Relaxed structures: Fe2GaSi

In Fe2GaSi, one Fe atom in 16 was replaced by Al or Co. All runs used one cell of 32 atoms, in which the atoms and the lattice relaxed.

Al substituting for Fe in Fe2GaSi (P4/mmm), 1 in 16, spin-polarized, relaxed in PBEsol:
{"group": "I4mm", "cell": {"a": 7.866, "c": 11.437}, "sites": [["Al", "2a", 0, 0, 0.1357], ["Fe", "2a", 0, 0, 0.3563], ["Fe", "2a", 0, 0, 0.633], ["Fe", "2a", 0, 0, 0.8626], ["Fe", "4b", 0, 0.5, 0.1325], ["Fe", "4b", 0, 0.5, 0.3697], ["Fe", "8c", 0.2428, 0.2428, 0.1335], ["Fe", "8c", 0.2493, 0.2493, 0.8669], ["Ga", "8d", 0, 0.2469, 0.5011], ["Ga", "8d", 0, 0.2561, 0.995], ["Si", "8d", 0, 0.2502, 0.7484], ["Si", "8d", 0, 0.2655, 0.2573]]}

Co substituting for Fe in Fe2GaSi (P4/mmm), 1 in 16, spin-polarized, relaxed in PBEsol:
{"group": "I4mm", "cell": {"a": 7.829, "c": 11.329}, "sites": [["Co", "2a", 0, 0, 0.1331], ["Fe", "2a", 0, 0, 0.3648], ["Fe", "2a", 0, 0, 0.6334], ["Fe", "2a", 0, 0, 0.867], ["Fe", "4b", 0, 0.5, 0.1329], ["Fe", "4b", 0, 0.5, 0.3673], ["Fe", "8c", 0.2487, 0.2487, 0.133], ["Fe", "8c", 0.25, 0.25, 0.867], ["Ga", "8d", 0, 0.2495, 0.5001], ["Ga", "8d", 0, 0.2506, 0.9995], ["Si", "8d", 0, 0.2501, 0.7498], ["Si", "8d", 0, 0.2521, 0.2508]]}

Co substituting for Fe in Fe2GaSi (P4/mmm), 1 in 16, spin-polarized, relaxed in r2SCAN (doubtful):
{"group": "I4mm", "cell": {"a": 7.848, "c": 11.355}, "sites": [["Co", "2a", 0, 0, 0.1334], ["Fe", "2a", 0, 0, 0.3642], ["Fe", "2a", 0, 0, 0.6336], ["Fe", "2a", 0, 0, 0.8668], ["Fe", "4b", 0, 0.5, 0.1328], ["Fe", "4b", 0, 0.5, 0.3674], ["Fe", "8c", 0.2485, 0.2485, 0.1331], ["Fe", "8c", 0.2499, 0.2499, 0.8669], ["Ga", "8d", 0, 0.2498, 0.4999], ["Ga", "8d", 0, 0.2506, 0.9994], ["Si", "8d", 0, 0.2509, 0.7502], ["Si", "8d", 0, 0.2527, 0.2509]]}
